Orthorhombic Hf2ZrPd4Si4 from first principles

The starting structure is a calculated one from the Open Quantum Materials Database.

Structure relaxed by r2SCAN in our DFT code. Relaxed separately: PBEsol (our DFT code) and the machine-learned potential SevenNet-l3i5.

Computing times, on virtual CPUs of a shared AMD EPYC server
Method | k-points | One run
r2SCAN (our DFT code) | 7×7×7 | 2 min on 1 CPU
r2SCAN (VASP) | 7×7×7 | not given
PBEsol (our DFT code) | 7×7×7 | 84 s on 1 CPU
r2SCAN+SOC (our DFT code) | 7×7×7 | 3.1 min on 4 CPUs
MS1 (VASP) | 7×7×7 | not given
HISS (our DFT code) | 4×4×4 | 2 min on 2 CPUs
HSE06 (our DFT code) | 4×4×4 | 1.8 min on 2 CPUs
SevenNet-l3i5 | n/a | under 1 s on 1 CPU
One run is the wall time to compute the 11-atom cell from scratch, at fixed geometry with those k-points, plus any analysis of its bands, orbitals and charges, which differs between methods. Semilocal runs correct the energies, forces and stresses of HISS (our DFT code) and HSE06 (our DFT code) for a coarse k-mesh, and a single run's time leaves them out.

The crystal is orthorhombic (Immm). Its primitive cell in extended XYZ format, in Å:
11
Lattice="-1.9834 3.3894 -6.52 -1.9834 3.3894 6.52 3.9668 0 0" pbc="T T T"
Si 0 2.138 0
Si 0 4.641 0
Si 0 3.389 -3.719
Si 0 3.389 3.719
Zr 1.983 0 0
Pd 0 1.383 2.27
Pd 0 5.396 -2.27
Pd 0 5.396 2.27
Pd 0 1.383 -2.27
Hf -1.983 3.389 -1.58
Hf -1.983 3.389 1.58

Zr has 6 Si at 2.80 to 2.92 Å.

Property | r2SCAN | PBEsol | SevenNet-l3i5
Formation energy (eV/atom) | −0.905 | −0.952 | −0.873
Volume per atom (Å³) | 15.94 | 15.68 | 16.29
Bulk modulus (GPa) | n/a | 183 | 176
Shear modulus (GPa) | n/a | 95 | 58
Debye temperature from elasticity (K) | n/a | 419 | 332
Highest TO phonon at Γ (cm⁻¹) | n/a | 418 | 380

It has no band gap in r2SCAN. It has none in HISS or HSE06 either.

At 0 K, PBEsol finds no imaginary vibration at the zone centre.